Relaxed structures: GaAlBi2

Biaxial strain was applied to GaAlBi2 in the (001) plane. Positive strain is tensile. The atoms and the rest of the lattice relaxed, so that the only stress is the imposed one.

GaAlBi2 (Pmm2), relaxed in BEEF-vdW (VASP):
{"group": "Pmm2", "cell": {"a": 4.606, "b": 4.606, "c": 19.407}, "sites": [["Al", "1a", 0, 0, 0.0005], ["Al", "1d", 0.5, 0.5, 0.1665], ["Al", "1d", 0.5, 0.5, 0.4997], ["Bi", "1b", 0, 0.5, 0.2492], ["Bi", "1b", 0, 0.5, 0.5826], ["Bi", "1b", 0, 0.5, 0.9176], ["Bi", "1c", 0.5, 0, 0.0835], ["Bi", "1c", 0.5, 0, 0.4169], ["Bi", "1c", 0.5, 0, 0.7502], ["Ga", "1a", 0, 0, 0.333], ["Ga", "1a", 0, 0, 0.6665], ["Ga", "1d", 0.5, 0.5, 0.8337]]}

GaAlBi2 (Pmm2), -3% biaxial strain in the (001) plane, relaxed in r2SCAN (VASP):
{"group": "Pmm2", "cell": {"a": 4.374, "b": 4.374, "c": 19.516}, "sites": [["Al", "1a", 0, 0, 0.0003], ["Al", "1d", 0.5, 0.5, 0.4999], ["Al", "1d", 0.5, 0.5, 0.8331], ["Bi", "1b", 0, 0.5, 0.2501], ["Bi", "1b", 0, 0.5, 0.5834], ["Bi", "1b", 0, 0.5, 0.9167], ["Bi", "1c", 0.5, 0, 0.0839], ["Bi", "1c", 0.5, 0, 0.4163], ["Bi", "1c", 0.5, 0, 0.7496], ["Ga", "1a", 0, 0, 0.3331], ["Ga", "1a", 0, 0, 0.6665], ["Ga", "1d", 0.5, 0.5, 0.1671]]}

GaAlBi2 (Pmm2), -3% biaxial strain in the (001) plane, relaxed in PBEsol (VASP):
{"group": "Pmm2", "cell": {"a": 4.364, "b": 4.364, "c": 19.518}, "sites": [["Al", "1a", 0, 0, 0.0005], ["Al", "1d", 0.5, 0.5, 0.4998], ["Al", "1d", 0.5, 0.5, 0.833], ["Bi", "1b", 0, 0.5, 0.2501], ["Bi", "1b", 0, 0.5, 0.5834], ["Bi", "1b", 0, 0.5, 0.9168], ["Bi", "1c", 0.5, 0, 0.0843], ["Bi", "1c", 0.5, 0, 0.4161], ["Bi", "1c", 0.5, 0, 0.7494], ["Ga", "1a", 0, 0, 0.333], ["Ga", "1a", 0, 0, 0.6665], ["Ga", "1d", 0.5, 0.5, 0.1672]]}

GaAlBi2 (Pmm2), -3% biaxial strain in the (001) plane, relaxed in BEEF-vdW (VASP):
{"group": "Pmm2", "cell": {"a": 4.468, "b": 4.468, "c": 20.003}, "sites": [["Al", "1a", 0, 0, 0.0005], ["Al", "1d", 0.5, 0.5, 0.1665], ["Al", "1d", 0.5, 0.5, 0.4997], ["Bi", "1b", 0, 0.5, 0.2493], ["Bi", "1b", 0, 0.5, 0.5826], ["Bi", "1b", 0, 0.5, 0.9176], ["Bi", "1c", 0.5, 0, 0.0835], ["Bi", "1c", 0.5, 0, 0.4169], ["Bi", "1c", 0.5, 0, 0.7501], ["Ga", "1a", 0, 0, 0.3331], ["Ga", "1a", 0, 0, 0.6665], ["Ga", "1d", 0.5, 0.5, 0.8337]]}

GaAlBi2 (Pmm2), -1.5% biaxial strain in the (001) plane, relaxed in r2SCAN (VASP):
{"group": "Pmm2", "cell": {"a": 4.441, "b": 4.441, "c": 19.258}, "sites": [["Al", "1a", 0, 0, 0.0003], ["Al", "1d", 0.5, 0.5, 0.4999], ["Al", "1d", 0.5, 0.5, 0.8332], ["Bi", "1b", 0, 0.5, 0.2501], ["Bi", "1b", 0, 0.5, 0.5833], ["Bi", "1b", 0, 0.5, 0.9167], ["Bi", "1c", 0.5, 0, 0.0838], ["Bi", "1c", 0.5, 0, 0.4163], ["Bi", "1c", 0.5, 0, 0.7497], ["Ga", "1a", 0, 0, 0.333], ["Ga", "1a", 0, 0, 0.6665], ["Ga", "1d", 0.5, 0.5, 0.1671]]}

GaAlBi2 (Pmm2), -1.5% biaxial strain in the (001) plane, relaxed in PBEsol (VASP):
{"group": "Pmm2", "cell": {"a": 4.431, "b": 4.431, "c": 19.219}, "sites": [["Al", "1a", 0, 0, 0.0005], ["Al", "1d", 0.5, 0.5, 0.4998], ["Al", "1d", 0.5, 0.5, 0.8331], ["Bi", "1b", 0, 0.5, 0.25], ["Bi", "1b", 0, 0.5, 0.5834], ["Bi", "1b", 0, 0.5, 0.9167], ["Bi", "1c", 0.5, 0, 0.0842], ["Bi", "1c", 0.5, 0, 0.4161], ["Bi", "1c", 0.5, 0, 0.7495], ["Ga", "1a", 0, 0, 0.3329], ["Ga", "1a", 0, 0, 0.6665], ["Ga", "1d", 0.5, 0.5, 0.1672]]}

GaAlBi2 (Pmm2), -1.5% biaxial strain in the (001) plane, relaxed in BEEF-vdW (VASP):
{"group": "Pmm2", "cell": {"a": 4.537, "b": 4.537, "c": 19.714}, "sites": [["Al", "1a", 0, 0, 0.0005], ["Al", "1d", 0.5, 0.5, 0.1665], ["Al", "1d", 0.5, 0.5, 0.4997], ["Bi", "1b", 0, 0.5, 0.2493], ["Bi", "1b", 0, 0.5, 0.5826], ["Bi", "1b", 0, 0.5, 0.9176], ["Bi", "1c", 0.5, 0, 0.0835], ["Bi", "1c", 0.5, 0, 0.4169], ["Bi", "1c", 0.5, 0, 0.7502], ["Ga", "1a", 0, 0, 0.333], ["Ga", "1a", 0, 0, 0.6665], ["Ga", "1d", 0.5, 0.5, 0.8337]]}

GaAlBi2 (Pmm2), +1.5% biaxial strain in the (001) plane, relaxed in r2SCAN (VASP):
{"group": "Pmm2", "cell": {"a": 4.577, "b": 4.577, "c": 18.703}, "sites": [["Al", "1a", 0, 0, 0.0003], ["Al", "1d", 0.5, 0.5, 0.4999], ["Al", "1d", 0.5, 0.5, 0.8332], ["Bi", "1b", 0, 0.5, 0.25], ["Bi", "1b", 0, 0.5, 0.5832], ["Bi", "1b", 0, 0.5, 0.9167], ["Bi", "1c", 0.5, 0, 0.0836], ["Bi", "1c", 0.5, 0, 0.4165], ["Bi", "1c", 0.5, 0, 0.7499], ["Ga", "1a", 0, 0, 0.3331], ["Ga", "1a", 0, 0, 0.6666], ["Ga", "1d", 0.5, 0.5, 0.167]]}

GaAlBi2 (Pmm2), +1.5% biaxial strain in the (001) plane, relaxed in PBEsol (VASP):
{"group": "Pmm2", "cell": {"a": 4.566, "b": 4.566, "c": 18.612}, "sites": [["Al", "1a", 0, 0, 0.0004], ["Al", "1d", 0.5, 0.5, 0.4998], ["Al", "1d", 0.5, 0.5, 0.8331], ["Bi", "1b", 0, 0.5, 0.2501], ["Bi", "1b", 0, 0.5, 0.5832], ["Bi", "1b", 0, 0.5, 0.9168], ["Bi", "1c", 0.5, 0, 0.0841], ["Bi", "1c", 0.5, 0, 0.4162], ["Bi", "1c", 0.5, 0, 0.7496], ["Ga", "1a", 0, 0, 0.333], ["Ga", "1a", 0, 0, 0.6664], ["Ga", "1d", 0.5, 0.5, 0.1672]]}

GaAlBi2 (Pmm2), +1.5% biaxial strain in the (001) plane, relaxed in BEEF-vdW (VASP):
{"group": "Pmm2", "cell": {"a": 4.675, "b": 4.676, "c": 19.124}, "sites": [["Al", "1a", 0, 0, 0.0005], ["Al", "1d", 0.5, 0.5, 0.1664], ["Al", "1d", 0.5, 0.5, 0.4997], ["Bi", "1b", 0, 0.5, 0.2491], ["Bi", "1b", 0, 0.5, 0.5825], ["Bi", "1b", 0, 0.5, 0.9177], ["Bi", "1c", 0.5, 0, 0.0835], ["Bi", "1c", 0.5, 0, 0.417], ["Bi", "1c", 0.5, 0, 0.7502], ["Ga", "1a", 0, 0, 0.333], ["Ga", "1a", 0, 0, 0.6665], ["Ga", "1d", 0.5, 0.5, 0.8338]]}

GaAlBi2 (Pmm2), +3% biaxial strain in the (001) plane, relaxed in r2SCAN (VASP):
{"group": "Pmm2", "cell": {"a": 4.644, "b": 4.644, "c": 18.414}, "sites": [["Al", "1a", 0, 0, 0.0003], ["Al", "1d", 0.5, 0.5, 0.4998], ["Al", "1d", 0.5, 0.5, 0.8332], ["Bi", "1b", 0, 0.5, 0.2501], ["Bi", "1b", 0, 0.5, 0.5831], ["Bi", "1b", 0, 0.5, 0.9168], ["Bi", "1c", 0.5, 0, 0.0836], ["Bi", "1c", 0.5, 0, 0.4165], ["Bi", "1c", 0.5, 0, 0.7499], ["Ga", "1a", 0, 0, 0.3331], ["Ga", "1a", 0, 0, 0.6665], ["Ga", "1d", 0.5, 0.5, 0.1671]]}

GaAlBi2 (Pmm2), +3% biaxial strain in the (001) plane, relaxed in PBEsol (VASP):
{"group": "Pmm2", "cell": {"a": 4.634, "b": 4.634, "c": 18.3}, "sites": [["Al", "1a", 0, 0, 0.0004], ["Al", "1d", 0.5, 0.5, 0.4998], ["Al", "1d", 0.5, 0.5, 0.8331], ["Bi", "1b", 0, 0.5, 0.2501], ["Bi", "1b", 0, 0.5, 0.5832], ["Bi", "1b", 0, 0.5, 0.9167], ["Bi", "1c", 0.5, 0, 0.084], ["Bi", "1c", 0.5, 0, 0.4163], ["Bi", "1c", 0.5, 0, 0.7497], ["Ga", "1a", 0, 0, 0.333], ["Ga", "1a", 0, 0, 0.6665], ["Ga", "1d", 0.5, 0.5, 0.1672]]}

GaAlBi2 (Pmm2), +3% biaxial strain in the (001) plane, relaxed in BEEF-vdW (VASP):
{"group": "Pmm2", "cell": {"a": 4.744, "b": 4.745, "c": 18.833}, "sites": [["Al", "1a", 0, 0, 0.0005], ["Al", "1d", 0.5, 0.5, 0.1665], ["Al", "1d", 0.5, 0.5, 0.4997], ["Bi", "1b", 0, 0.5, 0.2492], ["Bi", "1b", 0, 0.5, 0.5823], ["Bi", "1b", 0, 0.5, 0.9178], ["Bi", "1c", 0.5, 0, 0.0836], ["Bi", "1c", 0.5, 0, 0.4171], ["Bi", "1c", 0.5, 0, 0.7501], ["Ga", "1a", 0, 0, 0.3332], ["Ga", "1a", 0, 0, 0.6663], ["Ga", "1d", 0.5, 0.5, 0.8337]]}

GaAlBi2 (Pmm2), +3% biaxial strain in the (001) plane, other dimensions held, relaxed in r2SCAN (VASP):
{"group": "Pmm2", "cell": {"a": 4.644, "b": 4.644, "c": 18.98}, "sites": [["Al", "1a", 0, 0, 0.0002], ["Al", "1d", 0.5, 0.5, 0.4999], ["Al", "1d", 0.5, 0.5, 0.8332], ["Bi", "1b", 0, 0.5, 0.25], ["Bi", "1b", 0, 0.5, 0.5832], ["Bi", "1b", 0, 0.5, 0.9167], ["Bi", "1c", 0.5, 0, 0.0836], ["Bi", "1c", 0.5, 0, 0.4165], ["Bi", "1c", 0.5, 0, 0.7499], ["Ga", "1a", 0, 0, 0.3331], ["Ga", "1a", 0, 0, 0.6666], ["Ga", "1d", 0.5, 0.5, 0.167]]}

GaAlBi2 (Pmm2), +3% biaxial strain in the (001) plane, other dimensions held, relaxed in PBEsol (VASP):
{"group": "Pmm2", "cell": {"a": 4.634, "b": 4.634, "c": 18.912}, "sites": [["Al", "1a", 0, 0, 0.0004], ["Al", "1d", 0.5, 0.5, 0.4998], ["Al", "1d", 0.5, 0.5, 0.8331], ["Bi", "1b", 0, 0.5, 0.2501], ["Bi", "1b", 0, 0.5, 0.5832], ["Bi", "1b", 0, 0.5, 0.9167], ["Bi", "1c", 0.5, 0, 0.084], ["Bi", "1c", 0.5, 0, 0.4163], ["Bi", "1c", 0.5, 0, 0.7497], ["Ga", "1a", 0, 0, 0.333], ["Ga", "1a", 0, 0, 0.6665], ["Ga", "1d", 0.5, 0.5, 0.1672]]}

GaAlBi2 (Pmm2), +3% biaxial strain in the (001) plane, other dimensions held, relaxed in BEEF-vdW (VASP):
{"group": "Pmm2", "cell": {"a": 4.744, "b": 4.745, "c": 19.408}, "sites": [["Al", "1a", 0, 0, 0.0007], ["Al", "1d", 0.5, 0.5, 0.1664], ["Al", "1d", 0.5, 0.5, 0.4996], ["Bi", "1b", 0, 0.5, 0.249], ["Bi", "1b", 0, 0.5, 0.5823], ["Bi", "1b", 0, 0.5, 0.918], ["Bi", "1c", 0.5, 0, 0.0836], ["Bi", "1c", 0.5, 0, 0.417], ["Bi", "1c", 0.5, 0, 0.7502], ["Ga", "1a", 0, 0, 0.333], ["Ga", "1a", 0, 0, 0.6664], ["Ga", "1d", 0.5, 0.5, 0.8339]]}
